Relaxed structures from a DFT study of Mg on Ta's site in LiTaO3 (R3c)

They can include metastable forms and reference structures, such as a clean host or a free molecule. Learned potentials proposed many of the starting structures, and made any amorphous part.

A periodic cell (Li16MgO48Ta15, charge -3), relaxed in r2SCAN:
80
Lattice="5.1374 -8.8982 0 -5.1374 -8.8982 0 -5.1374 -2.9661 -9.201" pbc="T T T"
Li -5.146 -11.803 -9.175
Li -7.65 -7.431 -9.174
Li -2.611 -7.45 -9.175
Li 0.001 -11.858 -9
Ta -5.139 -14.83 -8.493
Ta -7.754 -10.383 -8.469
Ta -2.544 -10.416 -8.465
Ta -5.118 -5.886 -8.466
O -4.217 -19.434 -7.557
O -1.609 -11.727 -7.555
O -4.443 -4.424 -7.554
O -4.144 -16.148 -7.489
O -6.777 -15.022 -7.489
O -1.632 -15.025 -7.489
O -4.481 -13.304 -7.494
O -6.715 -11.693 -7.492
O -4.231 -10.583 -7.517
O -1.921 -8.86 -7.497
O -7.052 -8.834 -7.519
O -4.127 -7.267 -7.514
Li -5.135 -8.894 -6.916
Li -2.492 -13.305 -6.835
Li -0.018 -8.999 -6.803
Li -2.643 -4.382 -6.809
Mg 0 -11.858 -6.26
Ta -2.573 -16.311 -6.186
Ta -5.141 -11.87 -6.185
Ta -2.564 -7.414 -6.183
O -3.549 -17.63 -5.206
O -3.235 -14.789 -5.213
O -6.126 -13.197 -5.215
O -3.51 -12.05 -5.203
O -5.785 -10.331 -5.208
O -3.565 -8.739 -5.204
O -6.061 -7.61 -5.2
O -0.921 -7.6 -5.209
O -3.216 -5.902 -5.208
O -1.021 -13.196 -5.097
O -0.642 -10.311 -5.096
O -3.477 -3.179 -5.091
Li 0.007 -14.785 -4.639
Li -2.536 -10.4 -4.632
Li 2.537 -10.396 -4.611
Li -0.001 -5.925 -4.482
Ta -2.505 -13.352 -3.924
Ta -5.141 -8.895 -3.861
Ta -0.036 -8.949 -3.92
Ta -2.599 -4.386 -3.916
Li 0.001 -11.86 -3.61
O -1.64 -18 -2.897
O 0.905 -13.559 -2.907
O -4.224 -13.548 -2.928
O -1.928 -11.792 -2.914
O -4.137 -10.208 -2.897
O 1.025 -10.228 -2.91
O -4.496 -7.368 -2.902
O 0.653 -7.367 -2.928
O -1.567 -5.778 -2.929
O -1.886 -2.932 -2.855
O -1.599 -14.682 -2.848
O -1.642 -9.064 -2.847
Li -2.545 -7.367 -2.222
Li 2.524 -7.412 -2.22
Li 0.03 -2.997 -2.223
Ta -0.016 -14.796 -1.575
Ta -2.529 -10.386 -1.578
Ta 2.545 -10.413 -1.574
Ta 0 -5.929 -1.622
O -0.996 -16.154 -0.608
O -3.557 -11.718 -0.631
O -3.217 -8.855 -0.607
O 1.906 -8.854 -0.631
O -1.012 -7.243 -0.626
O -3.487 -6.113 -0.63
O 1.641 -6.148 -0.623
O -0.632 -4.402 -0.622
O -0.926 -1.68 -0.6
O -0.67 -13.331 -0.535
O 1.609 -11.709 -0.535
O -0.939 -10.545 -0.53

A periodic cell (Li16MgO48Ta15, charge -1), relaxed in r2SCAN:
80
Lattice="5.1374 -8.8982 0 -5.1374 -8.8982 0 -5.1374 -2.9661 -9.201" pbc="T T T"
Li -5.157 -11.855 -9.137
Li -2.602 -7.43 -9.142
Li -5.133 -3.027 -9.123
Ta -5.14 -14.846 -8.5
Ta -2.564 -10.428 -8.456
Ta -5.094 -5.888 -8.513
Ta -7.752 -10.385 -8.427
O -1.624 -15.042 -7.589
O -1.705 -11.798 -7.564
O -4.473 -4.377 -7.641
O -4.2 -19.396 -7.508
O -4.116 -16.113 -7.471
O -6.796 -15.032 -7.524
O -4.524 -13.313 -7.484
O -6.729 -11.717 -7.469
O -4.256 -10.587 -7.512
O -1.93 -8.877 -7.5
O -7.005 -8.84 -7.512
O -4.117 -7.252 -7.544
Li -7.759 -13.37 -7.027
Li -2.619 -13.394 -6.983
Li -5.107 -8.881 -6.868
Li 0.004 -8.918 -6.825
Mg -0.132 -11.726 -6.399
Ta -2.495 -16.312 -6.225
Ta -5.138 -11.862 -6.174
Ta -2.56 -7.423 -6.203
O -2.928 -14.648 -5.286
O -3.53 -17.537 -5.197
O -6.237 -13.127 -5.203
O -3.461 -12.077 -5.219
O -5.776 -10.338 -5.196
O -0.692 -10.168 -5.212
O -3.555 -8.738 -5.21
O -6.003 -7.643 -5.227
O -0.914 -7.508 -5.235
O -3.224 -5.909 -5.208
O -0.443 -13.163 -5.005
O 0.881 -12.385 -4.839
Li -2.526 -10.381 -4.622
Li -5.083 -6.052 -4.519
Li -0.007 -5.92 -4.497
Li -2.503 -19.063 -4.409
Ta -0.075 -8.913 -3.974
Ta -5.106 -8.911 -3.861
Ta -2.614 -4.538 -3.852
Ta -2.57 -13.325 -3.835
Li 0.089 -11.877 -3.051
O -4.185 -13.513 -2.951
O -1.858 -11.771 -2.957
O 0.638 -7.276 -2.98
O -2.064 -2.877 -3.049
O -1.642 -17.996 -2.933
O -1.566 -14.648 -2.86
O -4.116 -10.235 -2.91
O 1.003 -10.15 -2.944
O -1.655 -9.041 -2.866
O -4.501 -7.379 -2.889
O -1.581 -5.787 -2.906
O 0.99 -13.644 -2.717
Li 2.523 -7.417 -2.303
Li -2.577 -7.412 -2.181
Li -0.032 -2.962 -2.222
Ta -2.521 -10.366 -1.583
Ta 2.515 -10.377 -1.589
Ta 0.023 -6.005 -1.558
Ta -0.017 -14.85 -1.5
O -3.534 -11.72 -0.664
O 1.867 -8.843 -0.652
O -0.62 -4.398 -0.712
O -0.931 -1.717 -0.709
O -1.005 -16.224 -0.585
O 1.582 -11.7 -0.582
O -0.925 -10.564 -0.561
O -3.191 -8.852 -0.596
O -0.981 -7.27 -0.597
O -3.477 -6.155 -0.576
O 1.667 -6.134 -0.626
O -0.678 -13.365 -0.506
Li -2.494 -4.442 -0.018

A periodic cell (Li16MgO48Ta15, charge -1, atomic moments summing to 1.7 μB), relaxed in r2SCAN:
80
Lattice="5.1374 -8.8982 0 -5.1374 -8.8982 0 -5.1374 -2.9661 -9.201" pbc="T T T"
Li -5.16 -11.843 -9.196
Li -7.673 -7.401 -9.19
Li -2.57 -7.45 -9.188
Li -0.001 -11.867 -9
Ta -5.139 -14.83 -8.465
Ta -7.747 -10.37 -8.472
Ta -2.555 -10.42 -8.469
Ta -5.107 -5.902 -8.473
O -4.215 -19.419 -7.58
O -1.612 -11.735 -7.586
O -4.436 -4.431 -7.585
O -4.131 -16.146 -7.501
O -6.778 -15.036 -7.499
O -1.633 -15.026 -7.518
O -4.491 -13.297 -7.508
O -6.713 -11.696 -7.517
O -4.234 -10.576 -7.519
O -1.915 -8.859 -7.529
O -7.038 -8.832 -7.524
O -4.127 -7.279 -7.517
Li -2.51 -13.313 -6.874
Li 0.004 -8.957 -6.865
Li -5.134 -8.894 -6.892
Li -2.625 -4.414 -6.86
Mg 0.005 -11.858 -6.333
Ta -2.546 -16.323 -6.199
Ta -5.139 -11.844 -6.198
Ta -2.583 -7.434 -6.193
O -3.546 -17.615 -5.201
O -3.156 -14.753 -5.237
O -6.188 -13.156 -5.231
O -1.017 -13.206 -5.188
O -3.525 -12.062 -5.195
O -5.794 -10.318 -5.222
O -0.654 -10.316 -5.183
O -3.569 -8.762 -5.219
O -0.919 -7.681 -5.23
O -6.039 -7.612 -5.217
O -3.2 -5.92 -5.199
O -3.454 -3.184 -5.194
Li -2.55 -10.399 -4.591
Li 2.544 -10.387 -4.593
Li -5.124 -5.908 -4.607
Li -0.001 -5.94 -4.508
Ta -2.576 -13.34 -3.863
Ta -5.139 -8.899 -3.88
Ta 0.008 -8.903 -3.864
Ta -2.568 -4.456 -3.857
O -1.646 -18.002 -2.917
O -1.584 -14.663 -2.88
O -4.243 -13.555 -2.944
O 0.912 -13.531 -2.92
O -1.901 -11.814 -2.921
O -4.131 -10.218 -2.915
O 0.999 -10.243 -2.92
O -1.632 -9.091 -2.879
O -4.489 -7.363 -2.923
O 0.664 -7.349 -2.946
O -1.547 -5.801 -2.949
O -1.912 -2.935 -2.885
Li 0.003 -11.862 -2.224
Li -2.543 -7.394 -2.247
Li 2.543 -7.403 -2.24
Li 0.006 -2.991 -2.24
Ta -0.004 -14.847 -1.576
Ta -2.575 -10.371 -1.575
Ta 2.581 -10.384 -1.573
Ta -0.002 -5.935 -1.569
O -3.564 -11.736 -0.653
O 1.901 -8.841 -0.655
O -3.468 -6.117 -0.652
O -0.996 -16.158 -0.62
O -0.629 -13.3 -0.611
O 1.565 -11.695 -0.606
O -0.929 -10.594 -0.603
O -3.217 -8.855 -0.614
O -1.003 -7.264 -0.646
O 1.652 -6.137 -0.645
O -0.649 -4.404 -0.645
O -0.92 -1.686 -0.617

A periodic cell (Li16MgO48Ta15, charge +1), relaxed in r2SCAN:
80
Lattice="5.1374 -8.8982 0 -5.1374 -8.8982 0 -5.1374 -2.9661 -9.201" pbc="T T T"
Li -2.644 -16.339 -9.175
Li -5.155 -11.891 -9.136
Li -2.556 -7.41 -9.121
Ta -5.195 -6.114 -8.568
Ta -5.158 -14.832 -8.484
Ta -2.573 -10.403 -8.479
Ta -7.756 -10.343 -8.428
O -4.241 -19.248 -7.57
O -1.63 -11.759 -7.62
O -4.086 -16.08 -7.492
O -6.786 -15.074 -7.512
O -4.545 -13.273 -7.527
O -4.23 -10.585 -7.502
O -1.889 -8.888 -7.514
O -7.04 -8.79 -7.516
O -4.137 -7.304 -7.502
O -1.594 -14.953 -7.44
O -6.742 -11.662 -7.441
O -4.385 -4.494 -7.391
Li -2.635 -13.321 -7.029
Li -5.114 -17.639 -6.871
Li -7.583 -13.361 -6.869
Li -5.142 -8.913 -6.848
Mg -0.157 -11.412 -6.423
Ta -2.533 -16.298 -6.154
Ta -5.146 -11.846 -6.189
Ta -2.556 -7.482 -6.177
O 0.314 -13.298 -5.976
O -3.788 -3.521 -5.39
O -3.552 -17.577 -5.178
O -3.109 -14.694 -5.196
O -6.177 -13.165 -5.211
O -3.437 -12.106 -5.229
O -5.778 -10.336 -5.193
O -3.56 -8.79 -5.198
O -6.026 -7.624 -5.199
O -0.881 -7.608 -5.244
O -0.764 -10.251 -5.075
O -3.122 -6.011 -5.121
Li -0.016 -5.997 -4.624
Li -2.586 -10.418 -4.534
Li -5.011 -6.082 -4.49
Li -2.508 -19.111 -4.422
Ta -0.081 -8.966 -3.919
Ta -5.117 -8.912 -3.863
Ta -2.554 -4.538 -3.843
Ta -2.787 -13.323 -3.75
O -1.561 -14.585 -2.988
O -2.01 -2.898 -3.009
O -1.635 -18.019 -2.911
O 0.888 -13.561 -2.949
O -1.949 -11.811 -2.92
O -4.138 -10.232 -2.878
O 1.009 -10.21 -2.92
O -4.507 -7.359 -2.924
O 0.642 -7.294 -2.936
O -1.596 -5.793 -2.852
O -4.346 -13.455 -2.826
O -1.663 -9.046 -2.807
Li -2.552 -16.321 -2.311
Li -0.016 -11.857 -2.335
Li -0.117 -2.873 -2.264
Li -2.623 -7.406 -2.2
Ta -0.015 -14.818 -1.583
Ta 2.524 -10.37 -1.569
Ta 0.008 -6.095 -1.565
Ta -2.578 -10.334 -1.54
O -1.054 -16.145 -0.687
O 1.874 -8.839 -0.651
O -3.484 -6.132 -0.664
O -0.649 -13.301 -0.602
O 1.554 -11.712 -0.615
O -0.935 -10.586 -0.596
O -1.003 -7.31 -0.574
O 1.638 -6.097 -0.606
O -0.708 -4.463 -0.583
O -0.939 -1.74 -0.629
O -3.587 -11.66 -0.525
O -3.256 -8.851 -0.548
Li 5.05 -8.883 -0.061

A periodic cell (Li16MgO48Ta15, charge +3), relaxed in r2SCAN:
80
Lattice="5.1374 -8.8982 0 -5.1374 -8.8982 0 -5.1374 -2.9661 -9.201" pbc="T T T"
Li -2.761 -16.414 -9.15
Li -7.648 -16.296 -9.143
Ta -7.479 -10.38 -8.691
Ta -5.297 -6.271 -8.745
Ta -5.117 -14.85 -8.5
Ta -2.545 -10.39 -8.492
O -1.562 -11.77 -7.681
O -6.77 -15.103 -7.563
O -6.594 -11.736 -7.573
O -4.131 -16.187 -7.529
O -1.633 -15.066 -7.511
O -4.489 -13.33 -7.503
O -4.207 -10.578 -7.518
O -7.103 -8.917 -7.514
O -1.946 -8.853 -7.499
O -4.181 -7.22 -7.515
O -4.056 -19.787 -7.203
Li -2.547 -13.395 -7.084
Li -7.314 -13.473 -6.869
Li -5.142 -8.896 -6.815
Li -0.088 -8.774 -6.689
O -3.522 -3.085 -6.523
Ta -2.598 -16.33 -6.181
Ta -5.065 -11.832 -6.185
Ta -2.584 -7.406 -6.201
Mg -0.578 -11.717 -6.063
O -3.217 -5.74 -5.342
O -3.635 -17.645 -5.225
O -3.237 -14.809 -5.21
O -1.006 -13.317 -5.164
O -6.188 -13.118 -5.233
O -3.452 -12.048 -5.197
O 1.485 -11.812 -5.174
O -5.759 -10.345 -5.198
O -0.864 -10.124 -5.155
O -3.605 -8.688 -5.214
O -6.096 -7.653 -5.209
O -0.978 -7.534 -5.18
Li -5.126 -14.804 -4.746
Li -5.104 -5.955 -4.709
Li -2.52 -19.108 -4.472
Li -2.678 -10.327 -4.467
Ta -2.462 -13.376 -3.945
Ta -0.091 -8.976 -3.885
Ta -5.136 -8.865 -3.88
Ta -2.538 -4.569 -3.837
O -4.266 -13.529 -2.964
O -1.972 -2.932 -2.98
O -1.638 -18.046 -2.911
O -1.605 -14.708 -2.862
O 0.93 -13.561 -2.926
Li -5.151 -11.813 -2.856
O -1.979 -11.847 -2.86
O -4.114 -10.184 -2.905
O 0.98 -10.239 -2.913
O 0.71 -7.374 -2.949
O -4.482 -7.344 -2.931
O -1.588 -5.853 -2.925
O -1.664 -9.079 -2.783
Li -2.605 -7.433 -2.398
Li -0.024 -11.887 -2.261
Li 2.625 -7.499 -2.27
Ta 0.191 -5.975 -1.786
Ta -0.044 -14.836 -1.609
Ta 2.545 -10.406 -1.595
Ta -2.593 -10.412 -1.532
O 1.929 -8.854 -0.661
O -0.926 -7.328 -0.688
O -1.013 -16.157 -0.629
O -0.617 -13.303 -0.638
O 1.571 -11.731 -0.621
O -0.934 -10.612 -0.598
O -3.539 -6.245 -0.554
O 1.66 -6.109 -0.626
O -0.83 -4.605 -0.642
O -0.947 -1.749 -0.561
O -3.624 -11.698 -0.507
O -3.272 -8.924 -0.475
Li 5.02 -8.913 -0.122
Li 0.082 -8.993 -0.001

A periodic cell (Li16MgO48Ta15, charge +3, atomic moments summing to 1.7 μB), relaxed in r2SCAN:
80
Lattice="5.1374 -8.8982 0 -5.1374 -8.8982 0 -5.1374 -2.9661 -9.201" pbc="T T T"
Li -7.568 -16.399 -9.134
Li -5.113 -11.901 -9.146
Ta -5.024 -6.147 -8.859
Ta -5.13 -14.793 -8.481
Ta -2.578 -10.394 -8.446
Ta -7.744 -10.334 -8.433
O -4.245 -19.3 -7.598
O -4.011 -16.024 -7.464
O -6.749 -15.056 -7.509
O -4.556 -13.223 -7.535
O -1.591 -11.706 -7.526
O -4.233 -10.56 -7.478
O -1.938 -8.818 -7.53
O -7.053 -8.732 -7.525
O -4.146 -7.213 -7.519
O -6.791 -11.666 -7.39
O -1.382 -14.709 -7.248
O -4.674 -4.554 -7.235
Li -5.167 -17.67 -6.99
Li -2.742 -13.164 -6.91
Li -5.141 -8.848 -6.859
Li -2.433 -4.542 -6.772
O -0.505 -13.98 -6.403
Mg 0.006 -11.521 -6.331
Ta -5.176 -11.819 -6.182
Ta -2.563 -7.434 -6.169
Ta -2.597 -16.388 -6.072
O -3.086 -14.722 -5.187
O -6.176 -13.151 -5.188
O -3.466 -12.132 -5.225
O -5.767 -10.322 -5.159
O -3.56 -8.726 -5.192
O -6.036 -7.62 -5.197
O -0.895 -7.63 -5.229
O -3.173 -5.847 -5.24
O -3.549 -17.662 -5.14
O -0.745 -10.323 -5.057
O -3.534 -3.079 -5.123
Li -2.621 -10.445 -4.615
Li -0.05 -5.975 -4.631
Li 2.613 -10.379 -4.457
Li -5.013 -6.08 -4.454
Ta -0.068 -9.005 -3.925
Ta -5.125 -8.893 -3.857
Ta -2.55 -4.484 -3.821
Ta -2.78 -13.334 -3.743
O -1.566 -14.593 -2.956
O 0.874 -13.519 -2.985
O -1.616 -18.015 -2.874
O -1.942 -11.805 -2.949
O -4.108 -10.204 -2.885
O 1.014 -10.206 -2.857
O -4.495 -7.331 -2.93
O 0.668 -7.34 -2.935
O -1.587 -5.802 -2.875
O -1.946 -2.922 -2.879
O -4.346 -13.481 -2.826
O -1.654 -9.006 -2.81
Li -5.213 -11.754 -2.557
Li -0.029 -11.873 -2.29
Li 2.603 -7.434 -2.267
Li -2.641 -7.355 -2.236
Ta -0.022 -14.823 -1.592
Ta 2.554 -10.373 -1.553
Ta -2.507 -10.278 -1.608
Ta 0.008 -6.151 -1.602
O -3.477 -6.178 -0.685
O -1.054 -16.105 -0.649
O -0.57 -13.284 -0.593
O -3.469 -11.777 -0.626
O 1.624 -11.695 -0.55
O -0.896 -10.593 -0.626
O 1.931 -8.834 -0.599
O -0.999 -7.335 -0.565
O 1.617 -6.102 -0.599
O -0.768 -4.493 -0.594
O -0.866 -1.716 -0.579
O -3.236 -8.918 -0.495
Li 2.429 -13.434 -0.079
Li -0.061 -17.705 -0.028

A periodic cell (Li16MgO48Ta15, charge -2, atomic moments summing to 0.8 μB), relaxed in r2SCAN:
80
Lattice="5.1374 -8.8982 0 -5.1374 -8.8982 0 -5.1374 -2.9661 -9.201" pbc="T T T"
Li -5.145 -11.826 -9.169
Li -7.645 -7.419 -9.178
Li -2.605 -7.441 -9.156
Li -0.004 -11.876 -9.031
Ta -5.146 -14.833 -8.49
Ta -7.759 -10.384 -8.464
Ta -2.543 -10.417 -8.461
Ta -5.105 -5.887 -8.481
O -4.217 -19.416 -7.555
O -1.621 -11.744 -7.565
O -4.448 -4.416 -7.571
O -4.138 -16.137 -7.479
O -6.783 -15.024 -7.489
O -1.624 -15.03 -7.51
O -4.498 -13.304 -7.488
O -6.722 -11.692 -7.485
O -4.231 -10.582 -7.512
O -1.919 -8.865 -7.496
O -7.038 -8.833 -7.525
O -4.121 -7.264 -7.521
Li -2.537 -13.331 -6.896
Li -5.121 -8.885 -6.894
Li -0.014 -8.968 -6.811
Li -2.653 -4.4 -6.804
Mg -0.022 -11.823 -6.308
Ta -2.546 -16.33 -6.206
Ta -5.141 -11.854 -6.193
Ta -2.563 -7.42 -6.187
O -3.545 -17.61 -5.206
O -3.147 -14.747 -5.234
O -6.168 -13.165 -5.207
O -3.504 -12.066 -5.199
O -5.788 -10.331 -5.207
O -3.563 -8.74 -5.205
O -6.045 -7.617 -5.21
O -0.914 -7.588 -5.216
O -3.213 -5.905 -5.2
O -0.966 -13.194 -5.108
O -0.641 -10.303 -5.1
O -3.558 -3.217 -5.086
Li -2.541 -10.393 -4.624
Li -5.115 -5.924 -4.631
Li 2.533 -10.383 -4.532
Li 0.024 -5.944 -4.492
Ta -2.574 -13.346 -3.86
Ta -5.135 -8.9 -3.858
Ta -0.041 -8.934 -3.929
Ta -2.575 -4.455 -3.864
Li 0.025 -11.813 -3.547
O -1.64 -18.005 -2.906
O 0.903 -13.556 -2.903
O -4.244 -13.541 -2.937
O -1.904 -11.798 -2.931
O -4.124 -10.214 -2.903
O 1.031 -10.207 -2.918
O -4.502 -7.365 -2.901
O 0.654 -7.337 -2.949
O -1.571 -5.798 -2.912
O -1.915 -2.933 -2.882
O -1.606 -14.665 -2.848
O -1.639 -9.064 -2.848
Li -2.566 -7.395 -2.214
Li 2.53 -7.424 -2.243
Li 0.004 -2.978 -2.215
Ta -0.017 -14.805 -1.559
Ta -2.527 -10.376 -1.572
Ta 2.54 -10.403 -1.566
Ta 0.006 -5.962 -1.582
O -0.997 -16.159 -0.607
O -3.552 -11.722 -0.649
O -3.216 -8.852 -0.607
O 1.901 -8.845 -0.636
O -1.003 -7.26 -0.619
O -3.481 -6.116 -0.63
O 1.649 -6.141 -0.622
O -0.629 -4.407 -0.643
O -0.923 -1.687 -0.62
O -0.669 -13.336 -0.53
O 1.605 -11.702 -0.536
O -0.94 -10.548 -0.535

A periodic cell (Li16MgO48Ta15, atomic moments summing to 0.8 μB), relaxed in r2SCAN:
80
Lattice="5.1374 -8.8982 0 -5.1374 -8.8982 0 -5.1374 -2.9661 -9.201" pbc="T T T"
Li -5.136 -11.91 -9.169
Li -5.141 -3.023 -9.191
Li -2.583 -7.425 -9.141
Ta -5.147 -14.856 -8.483
Ta -2.58 -10.41 -8.477
Ta -5.102 -5.895 -8.494
Ta -7.743 -10.376 -8.44
O -4.227 -19.326 -7.578
O -1.633 -15.021 -7.551
O -1.716 -11.784 -7.586
O -4.498 -4.369 -7.625
O -4.117 -16.109 -7.476
O -6.797 -15.045 -7.533
O -4.55 -13.288 -7.522
O -4.258 -10.589 -7.518
O -1.932 -8.87 -7.509
O -7.018 -8.83 -7.512
O -4.119 -7.241 -7.515
O -6.777 -11.712 -7.424
Li -2.653 -13.382 -7.024
Li -2.631 -4.499 -7.015
Li -5.108 -8.88 -6.897
Li -0.003 -8.863 -6.83
Mg -0.14 -11.611 -6.517
Ta -2.492 -16.313 -6.209
Ta -5.159 -11.857 -6.193
Ta -2.56 -7.428 -6.19
O -3.005 -14.658 -5.26
O -3.522 -17.548 -5.19
O -6.197 -13.15 -5.185
O -3.461 -12.093 -5.229
O -5.776 -10.33 -5.206
O -0.67 -10.183 -5.227
O -3.551 -8.747 -5.207
O -6.003 -7.616 -5.217
O -0.908 -7.547 -5.237
O -3.188 -5.892 -5.192
O -0.111 -13.014 -5.07
O 1.069 -12.349 -5.031
Li -2.51 -10.402 -4.631
Li 0.054 -6.009 -4.554
Li -2.507 -19.094 -4.43
Li -5.052 -6.047 -4.433
Ta -0.056 -8.953 -3.956
Ta -5.109 -8.919 -3.873
Ta -2.709 -13.334 -3.797
Ta -2.512 -4.581 -3.794
O -1.531 -14.602 -2.952
O -1.883 -11.806 -2.979
O 1.019 -10.221 -2.958
O 0.638 -7.293 -2.956
O -1.992 -2.915 -3.005
O -1.638 -18.009 -2.937
O -4.287 -13.51 -2.91
O -4.129 -10.241 -2.91
O -1.651 -9.078 -2.878
O -4.495 -7.377 -2.905
O -1.579 -5.861 -2.852
O 0.99 -13.602 -2.799
Li 0.024 -11.876 -2.312
Li 2.543 -7.419 -2.314
Li -2.588 -7.462 -2.188
Li -0.073 -2.952 -2.189
Ta -2.551 -10.373 -1.591
Ta 2.532 -10.371 -1.593
Ta 0.004 -14.855 -1.54
Ta 0.014 -6.044 -1.519
O -3.549 -11.723 -0.652
O 1.878 -8.843 -0.666
O -0.625 -4.436 -0.657
O -0.933 -1.729 -0.693
O -1.013 -16.187 -0.622
O -0.651 -13.329 -0.58
O 1.56 -11.701 -0.614
O -0.914 -10.61 -0.624
O -3.19 -8.861 -0.603
O -0.969 -7.319 -0.559
O -3.459 -6.149 -0.624
O 1.685 -6.126 -0.633
Li -2.508 -4.435 -0.006

A periodic cell (Li16MgO48Ta15, charge +2, atomic moments summing to 0.9 μB), relaxed in r2SCAN:
80
Lattice="5.1374 -8.8982 0 -5.1374 -8.8982 0 -5.1374 -2.9661 -9.201" pbc="T T T"
Li -2.692 -16.357 -9.166
Li -5.164 -11.898 -9.119
Li -2.543 -7.393 -9.139
Ta -5.241 -6.153 -8.636
Ta -5.147 -14.829 -8.488
Ta -2.575 -10.413 -8.478
Ta -7.744 -10.341 -8.423
O -4.237 -19.265 -7.564
O -1.619 -11.782 -7.626
O -4.072 -16.074 -7.496
O -6.773 -15.091 -7.517
O -4.556 -13.274 -7.513
O -4.22 -10.587 -7.488
O -1.893 -8.895 -7.497
O -7.04 -8.786 -7.511
O -4.138 -7.266 -7.503
O -1.572 -14.939 -7.431
O -6.728 -11.654 -7.438
O -4.29 -4.499 -7.413
Li -2.65 -13.34 -7.026
Li -5.093 -17.617 -6.889
Li -7.451 -13.377 -6.895
Li -5.149 -8.909 -6.831
Mg -0.215 -11.342 -6.421
Ta -2.527 -16.291 -6.151
Ta -5.135 -11.833 -6.175
Ta -2.561 -7.495 -6.191
O -4.676 -4.439 -6.084
O -3.842 -3.487 -5.447
O -3.57 -17.56 -5.181
O -3.101 -14.684 -5.192
O -6.198 -13.163 -5.212
O -3.444 -12.106 -5.212
O -5.782 -10.335 -5.183
O -3.57 -8.779 -5.2
O -6.03 -7.625 -5.185
O -0.91 -7.584 -5.216
O -3.165 -5.972 -5.156
O -0.804 -10.239 -5.059
Li -5.131 -14.875 -4.679
Li -2.616 -10.418 -4.502
Li -2.502 -19.081 -4.426
Li -5.042 -6.114 -4.41
Ta -0.093 -8.96 -3.913
Ta -5.115 -8.913 -3.859
Ta -2.534 -4.561 -3.814
Ta -2.791 -13.324 -3.734
O -1.563 -14.592 -2.979
O 0.883 -13.564 -2.973
O -2.02 -2.909 -3.009
O -1.635 -18.026 -2.904
O -1.951 -11.813 -2.913
O -4.128 -10.229 -2.879
O 1.006 -10.205 -2.924
O -4.509 -7.365 -2.907
O 0.659 -7.293 -2.934
O -4.359 -13.464 -2.811
O -1.656 -9.04 -2.786
O -1.602 -5.815 -2.844
Li -2.523 -16.323 -2.324
Li -0.024 -11.864 -2.33
Li -0.113 -2.858 -2.323
Li -2.636 -7.421 -2.177
Ta -0.015 -14.814 -1.577
Ta 2.513 -10.37 -1.576
Ta 0.023 -6.119 -1.56
Ta -2.577 -10.338 -1.534
O -1.061 -16.135 -0.678
O -3.49 -6.144 -0.657
O -0.643 -13.297 -0.607
O 1.557 -11.711 -0.617
O -0.937 -10.588 -0.586
O 1.876 -8.839 -0.639
O -1.005 -7.318 -0.574
O 1.63 -6.092 -0.578
O -0.767 -4.49 -0.598
O -0.938 -1.741 -0.63
O -3.602 -11.672 -0.535
O -3.256 -8.865 -0.527
Li 5.052 -8.868 -0.08

A periodic cell (Li16MgO48Ta15, charge +2, atomic moments summing to 0.9 μB), relaxed in r2SCAN:
80
Lattice="5.1374 -8.8982 0 -5.1374 -8.8982 0 -5.1374 -2.9661 -9.201" pbc="T T T"
Li -5.075 -11.941 -9.196
Li -2.759 -16.423 -9.138
Li -7.652 -16.29 -9.144
Ta -7.472 -10.395 -8.669
Ta -5.305 -6.257 -8.746
Ta -5.104 -14.843 -8.5
Ta -2.55 -10.392 -8.486
O -1.574 -11.768 -7.668
O -6.762 -15.092 -7.561
O -6.585 -11.733 -7.587
O -4.134 -16.191 -7.531
O -1.633 -15.066 -7.514
O -4.472 -13.333 -7.5
O -4.199 -10.568 -7.512
O -7.105 -8.915 -7.515
O -1.936 -8.848 -7.502
O -4.176 -7.214 -7.523
O -4.06 -19.841 -7.234
Li -2.53 -13.402 -7.035
Li -7.306 -13.457 -6.873
Li -5.145 -8.887 -6.82
Li -0.081 -8.788 -6.692
O -3.59 -3.161 -6.526
Ta -2.606 -16.333 -6.174
Ta -5.076 -11.828 -6.194
Ta -2.581 -7.402 -6.208
Mg -0.58 -11.716 -6.059
O -3.219 -5.745 -5.338
O -3.633 -17.641 -5.223
O -3.252 -14.815 -5.209
O -1.026 -13.314 -5.176
O -6.193 -13.121 -5.239
O -3.473 -12.048 -5.186
O 1.499 -11.827 -5.177
O -5.761 -10.339 -5.2
O -0.872 -10.129 -5.155
O -3.601 -8.683 -5.22
O -6.094 -7.647 -5.212
O -0.975 -7.531 -5.183
Li -5.127 -14.802 -4.723
Li -5.112 -5.941 -4.711
Li -2.519 -19.112 -4.482
Li -2.673 -10.321 -4.478
Ta -2.457 -13.379 -3.959
Ta -0.093 -8.985 -3.895
Ta -5.133 -8.861 -3.884
Ta -2.536 -4.565 -3.837
O -4.273 -13.535 -2.96
O -1.969 -2.93 -2.985
O -1.636 -18.04 -2.912
O -1.598 -14.709 -2.864
O 0.93 -13.558 -2.928
Li -5.144 -11.817 -2.872
O -1.98 -11.848 -2.858
O -4.118 -10.184 -2.914
O 0.983 -10.243 -2.919
O 0.71 -7.376 -2.941
O -4.476 -7.345 -2.931
O -1.589 -5.854 -2.926
O -1.659 -9.077 -2.785
Li -2.599 -7.44 -2.357
Li -0.027 -11.887 -2.263
Li 2.626 -7.492 -2.271
Ta 0.194 -5.98 -1.778
Ta -0.037 -14.838 -1.602
Ta 2.547 -10.4 -1.594
Ta -2.585 -10.41 -1.546
O 1.924 -8.853 -0.662
O -0.924 -7.316 -0.682
O -1.01 -16.162 -0.627
O -0.616 -13.305 -0.635
O 1.577 -11.734 -0.625
O -0.929 -10.615 -0.599
O -3.541 -6.245 -0.552
O 1.666 -6.101 -0.623
O -0.831 -4.591 -0.645
O -0.948 -1.736 -0.563
O -3.623 -11.682 -0.503
O -3.265 -8.913 -0.502
Li 5.033 -8.907 -0.106
